Relaxed structures: InGa3Al2N6

One point defect at a time was put into InGa3Al2N6: N vacancy (next to 1 Al and 3 Ga); Al-on-Ga antisite (site 1 of 3); N interstitial. The perfect cell has 24 atoms. Its lattice was held, and the atoms relaxed.

A neutral N vacancy (next to 1 Al and 3 Ga) in InGa3Al2N6 (Cm), 24-atom cell, relaxed in PBE (VASP):
23
Lattice="-0.0048 -3.236 5.2816 0.0048 -3.236 -5.2816 8.4471 1.618 0" pbc="T T T"
N 1.74 -3.235 -4.535
Al 4.631 -1.621 -2.668
Al 1.838 -3.239 -2.632
Ga 7.483 -3.2 -2.602
N 3.745 -3.249 -2.184
N 0.998 -4.854 -1.982
N 1.008 -1.615 -1.983
Ga 6.642 -1.619 -0.052
Ga 0.895 -4.852 0.016
Ga 6.632 -4.854 0.014
In 3.746 -3.239 -0.005
Ga 0.897 -1.619 0.014
In 3.743 0.001 -0.006
N 1.737 -3.236 0.747
N 7.512 -3.234 0.664
N 4.873 -1.618 0.736
N 7.513 -0.002 0.662
N 4.868 -4.856 0.785
Al 1.837 -3.231 2.648
Al 4.739 -1.618 2.611
Ga 7.486 -3.269 2.681
N 3.744 -3.225 3.097
N 6.526 -1.618 3.313

A neutral Al-on-Ga antisite (site 1 of 3) in InGa3Al2N6 (Cm), 24-atom cell, relaxed in PBE (VASP):
24
Lattice="-0.0048 -3.236 5.2816 0.0048 -3.236 -5.2816 8.4471 1.618 0" pbc="T T T"
N 1.731 -3.232 -4.543
Al 4.727 -1.622 -2.653
Al 1.845 -3.238 -2.634
Al 7.512 -3.236 -2.622
N 3.74 -3.239 -2.184
N 0.933 -4.854 -2.016
N 6.562 -1.656 -1.993
N 0.984 -1.618 -1.984
Ga 0.886 -4.854 -0.001
Ga 6.624 -4.858 0.01
In 3.74 -3.236 -0.006
Ga 0.88 -1.618 0.022
Ga 6.624 -1.614 0.009
In 3.738 0 -0.006
N 1.728 -3.24 0.739
N 7.512 -3.236 0.664
N 7.509 0 0.719
N 4.856 -4.854 0.762
N 4.856 -1.618 0.761
Al 1.844 -3.234 2.648
Al 4.725 -1.614 2.628
Ga 7.509 -3.236 2.651
N 3.744 -3.233 3.098
N 6.558 -1.58 3.289

A neutral N interstitial in InGa3Al2N6 (Cm), 24-atom cell, spin-polarized, relaxed in PBE (VASP):
25
Lattice="-0.0048 -3.236 5.2816 0.0048 -3.236 -5.2816 8.4471 1.618 0" pbc="T T T"
N 1.602 -3.199 -4.718
Al 1.507 -3.181 -2.827
Ga 7.447 -3.195 -2.678
N 3.24 -2.733 -2.606
Al 4.765 -1.545 -2.645
N 0.925 -4.818 -2.086
N 0.891 -1.543 -2.074
N 6.59 -1.513 -2.018
N 4.304 -3.271 -1.894
Ga 0.846 -4.777 -0.109
Ga 0.841 -1.613 -0.1
Ga 6.653 -4.813 -0.026
Ga 6.579 -1.549 -0.042
In 3.691 0.066 0.058
In 3.77 -3.226 0.185
N 7.489 -3.159 0.592
N 7.499 0.03 0.632
N 1.717 -3.198 0.683
N 4.936 -4.851 0.78
N 4.845 -1.539 0.816
Al 1.839 -3.205 2.614
Ga 7.493 -3.159 2.572
Al 4.836 -1.682 2.679
N 3.743 -3.169 3.127
N 6.604 -1.599 3.29
